Relaxed structures: AlB2N3

In AlB2N3 at 16 GPa, every N atom was replaced by P, As or Sb. Each began in the structure of AlB2N3, and the atoms and the lattice relaxed at 16 GPa within its symmetry.

AlB2P3 (Cmc21), at 16 GPa, relaxed in r2SCAN (VASP):
{"group": "Cmc2_1", "cell": {"a": 3.234, "b": 17.848, "c": 5.326}, "sites": [["Al", "4a", 0, 0.2223, 0.4864], ["B", "4a", 0, 0.0949, 0.0022], ["B", "4a", 0, 0.4482, 0.0013], ["P", "4a", 0, 0.0986, 0.3662], ["P", "4a", 0, 0.1969, 0.898], ["P", "4a", 0, 0.4514, 0.3709]]}

AlB2P3 (Cmc21), at 16 GPa, relaxed in PBE (VASP):
{"group": "Cmc2_1", "cell": {"a": 3.218, "b": 18.017, "c": 5.308}, "sites": [["Al", "4a", 0, 0.2211, 0.017], ["B", "4a", 0, 0.0947, 0.4976], ["B", "4a", 0, 0.4489, 0.4983], ["P", "4a", 0, 0.0976, 0.1331], ["P", "4a", 0, 0.1961, 0.6], ["P", "4a", 0, 0.4515, 0.1291]]}

AlB2As3 (Cmc21), at 16 GPa, relaxed in r2SCAN (VASP):
{"group": "Cmc2_1", "cell": {"a": 3.388, "b": 18.537, "c": 5.586}, "sites": [["Al", "4a", 0, 0.2226, 0.4906], ["As", "4a", 0, 0.1003, 0.3661], ["As", "4a", 0, 0.1989, 0.8965], ["As", "4a", 0, 0.4508, 0.3696], ["B", "4a", 0, 0.0959, 0.0019], ["B", "4a", 0, 0.4476, 0.0002]]}

AlB2As3 (Cmc21), at 16 GPa, relaxed in PBE (VASP):
{"group": "Cmc2_1", "cell": {"a": 3.382, "b": 18.755, "c": 5.582}, "sites": [["Al", "4a", 0, 0.2218, 0.4877], ["As", "4a", 0, 0.0996, 0.3669], ["As", "4a", 0, 0.1979, 0.8982], ["As", "4a", 0, 0.4511, 0.3695], ["B", "4a", 0, 0.0954, 0.0022], ["B", "4a", 0, 0.4481, 0.0005]]}

AlB2Sb3 (Cmc21), at 16 GPa, relaxed in r2SCAN (VASP):
{"group": "Cmc2_1", "cell": {"a": 3.642, "b": 20.195, "c": 6.048}, "sites": [["Al", "4a", 0, 0.2214, 0.4911], ["B", "4a", 0, 0.0953, 0.0018], ["B", "4a", 0, 0.4473, 0.0001], ["Sb", "4a", 0, 0.1009, 0.3663], ["Sb", "4a", 0, 0.1989, 0.898], ["Sb", "4a", 0, 0.4512, 0.3677]]}

AlB2Sb3 (Cmc21), at 16 GPa, relaxed in PBE (VASP):
{"group": "Cmc2_1", "cell": {"a": 3.637, "b": 20.351, "c": 6.038}, "sites": [["Al", "4a", 0, 0.2211, 0.0116], ["B", "4a", 0, 0.0949, 0.4979], ["B", "4a", 0, 0.4475, 0.4996], ["Sb", "4a", 0, 0.1006, 0.1329], ["Sb", "4a", 0, 0.1979, 0.601], ["Sb", "4a", 0, 0.4516, 0.1321]]}
